Relaxed structures: Ti3Ru2Au

One point defect at a time was put into Ti3Ru2Au: Au vacancy; Ti-on-Au antisite. The perfect cell has 24 atoms. Its lattice was held, and the atoms relaxed.

A neutral Au vacancy in Ti3Ru2Au (P4/mmm), 24-atom cell, relaxed in r2SCAN (VASP):
{"group": "I4/mmm", "cell": {"a": 6.116, "c": 19.705}, "sites": [["Au", "2a", 0, 0, 0], ["Au", "4c", 0, 0.5, 0], ["Ru", "4e", 0, 0, 0.168], ["Ru", "4e", 0, 0, 0.3298], ["Ru", "8g", 0, 0.5, 0.1704], ["Ti", "8f", 0.25, 0.25, 0.25], ["Ti", "16m", 0.2447, 0.2447, 0.4082]]}

A neutral Au vacancy in Ti3Ru2Au (P4/mmm), 24-atom cell, relaxed in PBEsol (Quantum ESPRESSO):
{"group": "I4/mmm", "cell": {"a": 6.059, "c": 19.592}, "sites": [["Au", "2a", 0, 0, 0], ["Au", "4c", 0, 0.5, 0], ["Ru", "4e", 0, 0, 0.168], ["Ru", "4e", 0, 0, 0.3291], ["Ru", "8g", 0, 0.5, 0.1706], ["Ti", "8f", 0.25, 0.25, 0.25], ["Ti", "16m", 0.2445, 0.2445, 0.4079]]}

A neutral Ti-on-Au antisite in Ti3Ru2Au (P4/mmm), 24-atom cell, relaxed in r2SCAN (VASP):
{"group": "I4/mmm", "cell": {"a": 6.116, "c": 19.705}, "sites": [["Au", "2a", 0, 0, 0], ["Au", "4c", 0, 0.5, 0], ["Ru", "4e", 0, 0, 0.172], ["Ru", "4e", 0, 0, 0.3311], ["Ru", "8g", 0, 0.5, 0.1714], ["Ti", "2b", 0, 0, 0.5], ["Ti", "8f", 0.25, 0.25, 0.25], ["Ti", "16m", 0.2496, 0.2496, 0.4066]]}

A neutral Ti-on-Au antisite in Ti3Ru2Au (P4/mmm), 24-atom cell, relaxed in PBEsol (Quantum ESPRESSO):
{"group": "I4/mmm", "cell": {"a": 6.059, "c": 19.592}, "sites": [["Au", "2a", 0, 0, 0], ["Au", "4c", 0, 0.5, 0], ["Ru", "4e", 0, 0, 0.1719], ["Ru", "4e", 0, 0, 0.331], ["Ru", "8g", 0, 0.5, 0.1715], ["Ti", "2b", 0, 0, 0.5], ["Ti", "8f", 0.25, 0.25, 0.25], ["Ti", "16m", 0.2496, 0.2496, 0.4066]]}
